SrCa2Au3 (P4/mmm)

This crystal was modelled from SrCa2Zn3 (P4/mmm) by replacing Zn by Au.

The geometry is from r2SCAN (our DFT code, 500 eV cutoff) under symmetry constraints. Values from the hybrid HSE06 (our DFT code) follow a separate relaxation.

Computing times, on virtual CPUs of a shared AMD EPYC server
Method | k-points | One run
r2SCAN (our DFT code) | 10×10×3 | 44 s on 1 CPU
r2SCAN+SOC (our DFT code) | 10×10×3 | 46 s on 2 CPUs
MS-B86bl (VASP) | 10×10×3 | not given
HSE06 (our DFT code) | 8×8×3 | 45 s on 4 CPUs
One run is the wall time to compute the 6-atom cell from scratch, at fixed geometry with those k-points, plus any analysis of its bands, orbitals and charges, which differs between methods.

The plasma energy is the unscreened one, from the bands' slopes on the Fermi surface, which was sampled on a fine grid of its own, and not on the k-mesh. It is not the plasmon's energy, which is shifted by transitions between bands. Among metals that have been measured, Drude fits to optical data mostly come within 10% of such values for simple and noble metals. They are up to about 40% lower for transition metals and their compounds, and lower still for strongly correlated ones. The mean over directions is a root mean square. Spin-orbit coupling can matter with Au: in tests on metals with 5d elements, it lowered the plasma energy by 5% typically and 17% at most. The resistivity is only the part that phonons cause in a perfect, ordered crystal, by the Boltzmann equation with harmonic phonons and no thermal expansion. In tests, half of 74 compounds measured 1.1 to 2 times r2SCAN's value, or 1.2 to 2.1 times PBEsol's, in part from their defects. A quarter measured more, carbides often several times as much, and a few about a third less than was computed. Spin-orbit coupling is left out, and can matter with Au: in tests with Ta, W, Re, Ir and Pt, leaving it out put the resistivity 4 to 36% low. The mean over directions is the inverse of the mean conductivity, and is near a polycrystal's value. HSE06 tends to make a metal's bands too wide and its moments too large, so a GGA is often nearer to measurement.

Method | Formation energy (eV/atom) | Volume per atom (Å³) | Resistivity from phonons at 300 K (mean over directions), in μΩ cm | Drude plasma energy (mean over directions), in eV
r2SCAN | −0.797 | 24.69 | 13.4 | 5.90
HSE06 | −0.691 | 25.56 | n/a | n/a

It has no band gap in r2SCAN. It has none in HSE06 either.

At 0 K, r2SCAN finds no imaginary vibration in a supercell of 192 atoms.

Tetragonal, P4/mmm (No. 123), with a = 3.672 Å, c = 10.985 Å
Ca 2g (0, 0, 0.3397)
Au 1d (1/2, 1/2, 1/2), 2h (1/2, 1/2, 0.1859)
Sr 1a (0, 0, 0)